Relaxed structures: In2AlPAs2

In In2AlPAs2 at 3 GPa, every In atom was replaced by Ga or Sb. Each began in the structure of In2AlPAs2, and the atoms and the lattice relaxed at 3 GPa within its symmetry.

In2AlPAs2 (P3m1), at 3 GPa, relaxed in r2SCAN (VASP):
{"group": "P3m1", "cell": {"a": 4.106, "c": 20.213}, "sites": [["Al", "1a", 0, 0, 0.3728], ["Al", "1a", 0, 0, 0.8735], ["As", "1a", 0, 0, 0.4923], ["As", "1a", 0, 0, 0.993], ["As", "1b", "1/3", "2/3", 0.6684], ["As", "1c", "2/3", "1/3", 0.337], ["In", "1b", "1/3", "2/3", 0.041], ["In", "1b", "1/3", "2/3", 0.5404], ["In", "1c", "2/3", "1/3", 0.2076], ["In", "1c", "2/3", "1/3", 0.7166], ["P", "1b", "1/3", "2/3", 0.1654], ["P", "1c", "2/3", "1/3", 0.8421]]}

Ga2AlPAs2 (P3m1), at 3 GPa, relaxed in r2SCAN (VASP):
{"group": "P3m1", "cell": {"a": 3.912, "c": 19.175}, "sites": [["Al", "1a", 0, 0, 0.3733], ["Al", "1a", 0, 0, 0.8732], ["As", "1a", 0, 0, 0.4998], ["As", "1a", 0, 0, 0.9998], ["As", "1b", "1/3", "2/3", 0.6695], ["As", "1c", "2/3", "1/3", 0.3302], ["Ga", "1b", "1/3", "2/3", 0.0436], ["Ga", "1b", "1/3", "2/3", 0.5435], ["Ga", "1c", "2/3", "1/3", 0.2035], ["Ga", "1c", "2/3", "1/3", 0.713], ["P", "1b", "1/3", "2/3", 0.1653], ["P", "1c", "2/3", "1/3", 0.8353]]}

Ga2AlPAs2 (P3m1), at 3 GPa, relaxed in PBEsol (VASP):
{"group": "P3m1", "cell": {"a": 3.907, "c": 19.152}, "sites": [["Al", "1a", 0, 0, 0.3733], ["Al", "1a", 0, 0, 0.8731], ["As", "1a", 0, 0, 0.5001], ["As", "1a", 0, 0, 0.9999], ["As", "1b", "1/3", "2/3", 0.6697], ["As", "1c", "2/3", "1/3", 0.3297], ["Ga", "1b", "1/3", "2/3", 0.0437], ["Ga", "1b", "1/3", "2/3", 0.5437], ["Ga", "1c", "2/3", "1/3", 0.203], ["Ga", "1c", "2/3", "1/3", 0.7132], ["P", "1b", "1/3", "2/3", 0.1652], ["P", "1c", "2/3", "1/3", 0.8353]]}

Sb2AlPAs2 (P3m1), at 3 GPa, relaxed in r2SCAN (VASP):
{"group": "P3m1", "cell": {"a": 3.842, "c": 25.53}, "sites": [["Al", "1a", 0, 0, 0.377], ["Al", "1a", 0, 0, 0.8771], ["As", "1a", 0, 0, 0.4757], ["As", "1a", 0, 0, 0.9766], ["As", "1b", "1/3", "2/3", 0.6662], ["As", "1c", "2/3", "1/3", 0.3475], ["P", "1b", "1/3", "2/3", 0.1643], ["P", "1c", "2/3", "1/3", 0.8554], ["Sb", "1b", "1/3", "2/3", 0.0342], ["Sb", "1b", "1/3", "2/3", 0.5333], ["Sb", "1c", "2/3", "1/3", 0.2182], ["Sb", "1c", "2/3", "1/3", 0.7247]]}

Sb2AlPAs2 (P3m1), at 3 GPa, relaxed in PBEsol (VASP):
{"group": "P3m1", "cell": {"a": 3.82, "c": 24.26}, "sites": [["Al", "1a", 0, 0, 0.3764], ["Al", "1a", 0, 0, 0.8745], ["As", "1a", 0, 0, 0.4793], ["As", "1a", 0, 0, 0.9776], ["As", "1b", "1/3", "2/3", 0.6646], ["As", "1c", "2/3", "1/3", 0.3418], ["P", "1b", "1/3", "2/3", 0.1612], ["P", "1c", "2/3", "1/3", 0.8466], ["Sb", "1b", "1/3", "2/3", 0.0398], ["Sb", "1b", "1/3", "2/3", 0.5414], ["Sb", "1c", "2/3", "1/3", 0.219], ["Sb", "1c", "2/3", "1/3", 0.7279]]}
